Crystal record: AlNbC2 (R-3m)

AlNbC2 was built from TaNbC2 (R-3m; itself made from TaC by substitution) by replacing Ta by Al.

How was it computed?
The geometry is from PBE (VASP, 520 eV cutoff) under symmetry constraints. Values from the machine-learned potential MACE-MPA-0 follow a separate relaxation.

Computing times, on virtual CPUs of a shared server
Method | k-points | One run
PBE (VASP) | 13×13×13 | not given
SCAN (GPAW) | 13×13×13 | 5 min on 4 CPUs
MACE-MPA-0 | n/a | under 1 s on 1 CPU
One run is the wall time to compute the 4-atom cell from scratch, at fixed geometry with those k-points, plus any analysis of its bands, orbitals and charges, which differs between methods.

The formation energy's elemental references include diamond-cubic C. The plasma energy is the unscreened one, from the bands' slopes on the Fermi surface, which was sampled on a fine grid of its own, and not on the k-mesh. It is not the plasmon's energy, which is shifted by transitions between bands. Among metals that have been measured, Drude fits to optical data mostly come within 10% of such values for simple and noble metals. They are up to about 40% lower for transition metals and their compounds, and lower still for strongly correlated ones. The mean over directions is a root mean square. The product ρλ of resistivity and mean free path follows from the Fermi surface alone, which was sampled on a fine grid of its own, and not on the k-mesh. It assumes one mean free path λ for all electrons, and gives neither ρ nor λ by itself. The smaller it is, the less resistivity a thin film's or wire's surfaces add. As a guide to real films it is rough: among metals that have been measured, fits to resistivity against thickness match it for some, and are larger for most, at times tenfold. The mean over directions is a harmonic one.

Where are the atoms?
{"space_group": "R-3m (No. 166, hexagonal axes)", "abc_angstrom": [3.124, 3.124, 14.968], "angles": [90, 90, 120], "sites": [["C", "6c", 0, 0, 0.2516], ["Nb", "3b", 0, 0, 0.5], ["Al", "3a", 0, 0, 0]]}

What is known of its stability?
At 0 K, PBE finds no imaginary vibration at the zone centre.

What does the calculation predict?
Property | PBE | MACE-MPA-0
Formation energy (eV/atom) | −0.094 | −0.017
Volume per atom (Å³) | 10.54 | 10.76
Drude plasma energy (mean over directions), in eV | 4.76 | n/a
Resistivity times mean free path, ρλ (mean over directions), in 10⁻¹⁶ Ω m² | 16.2 | n/a

It has no band gap in PBE, and the states at the Fermi level are mainly C p and Nb d.